Crystal record: La2Te2BrCl (Pmc21)

La2Te2BrCl was built from LaTeCl (Pnma) by making a 1 + 1 superlattice of Cl and Br (010) planes (on the ordered crystal's own axes).

VASP relaxed the cell in PBE, with PBE PAW potentials (Cl, Br, Te, La), a 450 eV cutoff, Gaussian smearing of 0.02 eV. That geometry also served for the hybrid HSE06 (VASP). A copy was also relaxed with the machine-learned potential MACE-MPA-0.

Computing times, on virtual CPUs of a shared server
Method | k-points | One run
PBE (VASP) | 5×3×3 | 6.3 min on 1 CPU
HSE06 (VASP) | 3×2×2 | 4.5 min on 16 CPUs
MACE-MPA-0 | n/a | under 1 s on 1 CPU
One run is the wall time to compute the 12-atom cell from scratch, at fixed geometry with those k-points, plus any analysis of its bands, orbitals and charges, which differs between methods.

Spin-orbit coupling is left out of the properties listed below, though the crystal holds Te. The formation energy's elemental references include the Br2 molecule.

Property | PBE | HSE06 | MACE-MPA-0
Band gap (eV) | 0.77 | 1.45 | n/a
Formation energy (eV/atom) | −1.901 | n/a | −1.975
Volume per atom (Å³) | 29.74 | n/a | 29.65
Bulk modulus (GPa) | n/a | n/a | 56

In PBE the gap is direct; the valence edge is mainly Te p; the conduction edge is mainly La d. PBE in the program GPAW has no result, as it didn't converge within the allowed steps. PBEsol+D3(BJ) in the program GPAW has no result, as it didn't converge within the allowed steps.

At 0 K, MACE-MPA-0 finds no imaginary vibration in a supercell of 48 atoms.

The crystal is orthorhombic (Pmc21). Its primitive cell in extended XYZ format, in Å:
12
Lattice="0 0 -4.5632 0 -8.1426 0 -9.605 0 0" pbc="T T T"
Br -4.236 -1.105 -3.422
Br -0.566 -5.177 -3.422
Cl -5.374 -7.015 -1.141
Cl -9.033 -2.944 -1.141
Te -6.431 -4.394 -3.422
Te -7.976 -0.323 -3.422
Te -3.207 -3.758 -1.141
Te -1.595 -7.829 -1.141
La -3.568 -6.156 -3.422
La -1.235 -2.084 -3.422
La -6.15 -2 -1.141
La -8.257 -6.071 -1.141